Computed properties of Fe4Ir2GaSn (P-4m2)

This crystal was derived from Fe4Ir2GaGe (P-4m2) by replacing Ge by Sn.

How was it computed?
r2SCAN: meta-GGA DFT (our DFT code), gave the structure
HSE06: hybrid DFT (our DFT code), relaxed for itself
PBEsol: plane-wave DFT (our DFT code), relaxed for itself

Computing times, on virtual CPUs of a shared AMD EPYC server
Method | k-points | One run
r2SCAN (our DFT code) | 9×9×7 | 2.9 min on 1 CPU
PBEsol (our DFT code) | 9×9×7 | 2.3 min on 1 CPU
LAK (VASP) | 9×9×7 | not given
MVS (VASP) | 9×9×7 | not given
HSEsol (our DFT code) | 7×7×6 | 88 s on 12 CPUs
HSE06 (our DFT code) | 7×7×6 | 87 s on 12 CPUs
PBEsol+DMFT (w2dynamics) | 10×10×8 | not given
One run is the wall time to compute the 8-atom cell from scratch, at fixed geometry with those k-points, plus any analysis of its bands, orbitals and charges, which differs between methods. DMFT's k-points and times are for primitive cells, which can have fewer atoms, and one run covers its bands and all the iterations of its loop.

r2SCAN tends to overstate a metal's moments. HSE06 tends to make a metal's bands too wide and its moments too large, so a GGA is often nearer to measurement. The density of states is a broadened average over interpolated bands, and can be 20% or more from the value at the Fermi level itself. Bulk Fe4Ir2GaSn was computed with parallel spins. At its relaxed geometry under PBEsol, the lower of two antiparallel starts ends about 110 meV per magnetic atom higher, and no other order was tried.

Where are the atoms?
{"space_group": "P-4m2 (No. 115)", "abc_angstrom": [4.232, 4.232, 6.151], "angles": [90, 90, 90], "sites": [["Fe", "1a", 0, 0, 0], ["Fe", "1c", 0.5, 0.5, 0.5], ["Fe", "2g", 0, 0.5, 0.2377], ["Ga", "1b", 0.5, 0.5, 0], ["Sn", "1d", 0, 0, 0.5], ["Ir", "2g", 0.5, 0, 0.2375]]}

What does the calculation predict?
Formation energy (eV/atom): r2SCAN gives −0.140, HSE06 gives −0.270, PBEsol gives −0.087
Spin moment per atom (μB): r2SCAN gives 1.44, HSE06 gives 1.61, PBEsol gives 1.27
Volume per atom (Å³): r2SCAN gives 13.77, HSE06 gives 14.23, PBEsol gives 13.32
Bulk modulus (GPa): r2SCAN gives 187, PBEsol gives 210
Density of states at E_F (states/eV per atom): r2SCAN gives 0.63, HSE06 gives 0.25, PBEsol gives 0.56

It has no band gap in r2SCAN, and the states at the Fermi level are mainly Fe d and Ir d. It has none in HSEsol or HSE06 either. Dynamical mean-field theory (PBEsol+DMFT in w2dynamics; U = 6.6 eV and J = 0.82 eV on Fe d) describes the paramagnet at 600 K. Such results depend on U and J. The paramagnet is a bad metal, in which d electrons of Fe scatter too strongly to form quasiparticles, so it has no mass enhancement. It has unscreened d moments of up to 2.6 μB.

What is known of its stability?
At 0 K, PBEsol finds no imaginary vibration at the zone centre.